Relaxed structures: InAs

In InAs at 1 GPa, every As atom was replaced by N, P or Sb. Each began in the structure of InAs, and the atoms and the lattice relaxed at 1 GPa within its symmetry.

InAs (Fm-3m), at 1 GPa, relaxed in vdW-DF3-opt2 (Quantum ESPRESSO):
{"group": "Fm-3m", "cell": {"a": 5.678}, "sites": [["As", "4b", 0, 0, 0.5], ["In", "4a", 0, 0, 0]]}

InAs (Fm-3m), at 1 GPa, relaxed in rSCAN (GPAW):
{"group": "Fm-3m", "cell": {"a": 5.658}, "sites": [["As", "4b", 0, 0, 0.5], ["In", "4a", 0, 0, 0]]}

InAs (Fm-3m), at 1 GPa, relaxed in vdW-DF-C09 (SIESTA):
{"group": "Fm-3m", "cell": {"a": 5.692}, "sites": [["As", "4b", 0, 0, 0.5], ["In", "4a", 0, 0, 0]]}

InN (Fm-3m), at 1 GPa, relaxed in r2SCAN (VASP):
{"group": "Fm-3m", "cell": {"a": 4.654}, "sites": [["In", "4a", 0, 0, 0], ["N", "4b", 0, 0, 0.5]]}

InN (Fm-3m), at 1 GPa, relaxed in PBEsol (VASP):
{"group": "Fm-3m", "cell": {"a": 4.642}, "sites": [["In", "4a", 0, 0, 0], ["N", "4b", 0, 0, 0.5]]}

InN (Fm-3m), at 1 GPa, relaxed in vdW-DF3-opt2 (Quantum ESPRESSO):
{"group": "Fm-3m", "cell": {"a": 4.677}, "sites": [["In", "4a", 0, 0, 0], ["N", "4b", 0, 0, 0.5]]}

InN (Fm-3m), at 1 GPa, relaxed in rSCAN (GPAW):
{"group": "Fm-3m", "cell": {"a": 4.641}, "sites": [["In", "4a", 0, 0, 0], ["N", "4b", 0, 0, 0.5]]}

InN (Fm-3m), at 1 GPa, relaxed in HSE06 (VASP):
{"group": "Fm-3m", "cell": {"a": 4.632}, "sites": [["In", "4a", 0, 0, 0], ["N", "4b", 0, 0, 0.5]]}

InN (Fm-3m), at 1 GPa, relaxed in vdW-DF-C09 (SIESTA):
{"group": "Fm-3m", "cell": {"a": 4.676}, "sites": [["In", "4a", 0, 0, 0], ["N", "4b", 0, 0, 0.5]]}

InP (Fm-3m), at 1 GPa, relaxed in r2SCAN (VASP):
{"group": "Fm-3m", "cell": {"a": 5.475}, "sites": [["In", "4a", 0, 0, 0], ["P", "4b", 0, 0, 0.5]]}

InP (Fm-3m), at 1 GPa, relaxed in PBEsol (VASP):
{"group": "Fm-3m", "cell": {"a": 5.438}, "sites": [["In", "4a", 0, 0, 0], ["P", "4b", 0, 0, 0.5]]}

InP (Fm-3m), at 1 GPa, relaxed in vdW-DF3-opt2 (Quantum ESPRESSO):
{"group": "Fm-3m", "cell": {"a": 5.497}, "sites": [["In", "4a", 0, 0, 0], ["P", "4b", 0, 0, 0.5]]}

InP (Fm-3m), at 1 GPa, relaxed in rSCAN (GPAW):
{"group": "Fm-3m", "cell": {"a": 5.468}, "sites": [["In", "4a", 0, 0, 0], ["P", "4b", 0, 0, 0.5]]}

InP (Fm-3m), at 1 GPa, relaxed in HSE06 (VASP):
{"group": "Fm-3m", "cell": {"a": 5.456}, "sites": [["In", "4a", 0, 0, 0], ["P", "4b", 0, 0, 0.5]]}

InP (Fm-3m), at 1 GPa, relaxed in vdW-DF-C09 (SIESTA):
{"group": "Fm-3m", "cell": {"a": 5.502}, "sites": [["In", "4a", 0, 0, 0], ["P", "4b", 0, 0, 0.5]]}

InSb (Fm-3m), at 1 GPa, relaxed in r2SCAN (VASP):
{"group": "Fm-3m", "cell": {"a": 6.054}, "sites": [["In", "4a", 0, 0, 0], ["Sb", "4b", 0, 0, 0.5]]}

InSb (Fm-3m), at 1 GPa, relaxed in PBEsol (VASP):
{"group": "Fm-3m", "cell": {"a": 6.003}, "sites": [["In", "4a", 0, 0, 0], ["Sb", "4b", 0, 0, 0.5]]}

InSb (Fm-3m), at 1 GPa, relaxed in LDA (GPAW):
{"group": "Fm-3m", "cell": {"a": 5.929}, "sites": [["In", "4a", 0, 0, 0], ["Sb", "4b", 0, 0, 0.5]]}

InSb (Fm-3m), at 1 GPa, relaxed in vdW-DF3-opt2 (Quantum ESPRESSO):
{"group": "Fm-3m", "cell": {"a": 6.072}, "sites": [["In", "4a", 0, 0, 0], ["Sb", "4b", 0, 0, 0.5]]}

InSb (Fm-3m), at 1 GPa, relaxed in rSCAN (GPAW):
{"group": "Fm-3m", "cell": {"a": 6.055}, "sites": [["In", "4a", 0, 0, 0], ["Sb", "4b", 0, 0, 0.5]]}

InSb (Fm-3m), at 1 GPa, relaxed in HSE06 (VASP):
{"group": "Fm-3m", "cell": {"a": 6.029}, "sites": [["In", "4a", 0, 0, 0], ["Sb", "4b", 0, 0, 0.5]]}

InSb (Fm-3m), at 1 GPa, relaxed in vdW-DF-C09 (SIESTA):
{"group": "Fm-3m", "cell": {"a": 6.055}, "sites": [["In", "4a", 0, 0, 0], ["Sb", "4b", 0, 0, 0.5]]}
